Relaxed structures: CdSnAs2

In CdSnAs2, a fraction x of the Sn atoms was replaced by Ge. Every composition used one cell of 8 atoms with 2 of these sites, and the atoms and the lattice relaxed.

CdSnAs2 (I-42d), relaxed in BEEF-vdW (VASP):
{"group": "I-42d", "cell": {"a": 6.271, "c": 12.283}, "sites": [["As", "8d", 0.2454, 0.75, 0.625], ["Cd", "4a", 0, 0, 0], ["Sn", "4b", 0, 0, 0.5]]}

CdSnAs2 (I-42d), relaxed in rSCAN (GPAW):
{"group": "I-42d", "cell": {"a": 6.137, "c": 12.024}, "sites": [["As", "8d", 0.2457, 0.75, 0.625], ["Cd", "4a", 0, 0, 0], ["Sn", "4b", 0, 0, 0.5]]}

CdSnAs2 (I-42d), relaxed in PBEsol0 (our DFT code):
{"group": "I-42d", "cell": {"a": 6.069, "c": 11.896}, "sites": [["As", "8d", 0.2456, 0.75, 0.625], ["Cd", "4a", 0, 0, 0], ["Sn", "4b", 0, 0, 0.5]]}

Cd2SnGeAs4 (I-4), relaxed in rSCAN (GPAW):
{"group": "I-4", "cell": {"a": 6.053, "c": 11.681}, "sites": [["As", "8g", 0.2338, 0.7363, 0.6304], ["Cd", "2a", 0, 0, 0], ["Cd", "2c", 0, 0.5, 0.25], ["Ge", "2d", 0, 0.5, 0.75], ["Sn", "2b", 0, 0, 0.5]]}

Cd2SnGeAs4 (I-4), relaxed in PBEsol0 (our DFT code):
{"group": "I-4", "cell": {"a": 5.987, "c": 11.562}, "sites": [["As", "8g", 0.2337, 0.7364, 0.6304], ["Cd", "2a", 0, 0, 0], ["Cd", "2c", 0, 0.5, 0.25], ["Ge", "2d", 0, 0.5, 0.75], ["Sn", "2b", 0, 0, 0.5]]}

CdGeAs2 (I-42d), relaxed in rSCAN (GPAW):
{"group": "I-42d", "cell": {"a": 5.974, "c": 11.312}, "sites": [["As", "8d", 0.222, 0.75, 0.625], ["Cd", "4a", 0, 0, 0], ["Ge", "4b", 0, 0, 0.5]]}

CdGeAs2 (I-42d), relaxed in PBEsol0 (our DFT code):
{"group": "I-42d", "cell": {"a": 5.91, "c": 11.201}, "sites": [["As", "8d", 0.2219, 0.75, 0.625], ["Cd", "4a", 0, 0, 0], ["Ge", "4b", 0, 0, 0.5]]}
